Relaxed structures: BaAl4

Biaxial strain was applied to BaAl4 in the (100) plane. Positive strain is tensile. The atoms and the rest of the lattice relaxed, so that the only stress is the imposed one.

BaAl4 (I4/mmm), -1.5% biaxial strain in the (100) plane, relaxed in PBE (GPAW):
{"group": "Immm", "cell": {"a": 4.511, "b": 4.63, "c": 11.155}, "sites": [["Al", "4i", 0, 0, 0.3809], ["Al", "4j", 0, 0.5, 0.2515], ["Ba", "2a", 0, 0, 0]]}

BaAl4 (I4/mmm), -3% biaxial strain in the (100) plane, relaxed in PBE (GPAW):
{"group": "Immm", "cell": {"a": 4.443, "b": 4.683, "c": 10.986}, "sites": [["Al", "4i", 0, 0, 0.3805], ["Al", "4j", 0, 0.5, 0.2531], ["Ba", "2a", 0, 0, 0]]}

BaAl4 (I4/mmm), -4.5% biaxial strain in the (100) plane, relaxed in PBE (GPAW):
{"group": "Immm", "cell": {"a": 4.374, "b": 4.736, "c": 10.816}, "sites": [["Al", "4i", 0, 0, 0.38], ["Al", "4j", 0, 0.5, 0.2547], ["Ba", "2a", 0, 0, 0]]}

BaAl4 (I4/mmm), -4.5% biaxial strain in the (100) plane, other dimensions held, relaxed in PBE (GPAW):
{"group": "Immm", "cell": {"a": 4.374, "b": 4.58, "c": 10.816}, "sites": [["Al", "4i", 0, 0, 0.3812], ["Al", "4j", 0, 0.5, 0.2529], ["Ba", "2a", 0, 0, 0]]}
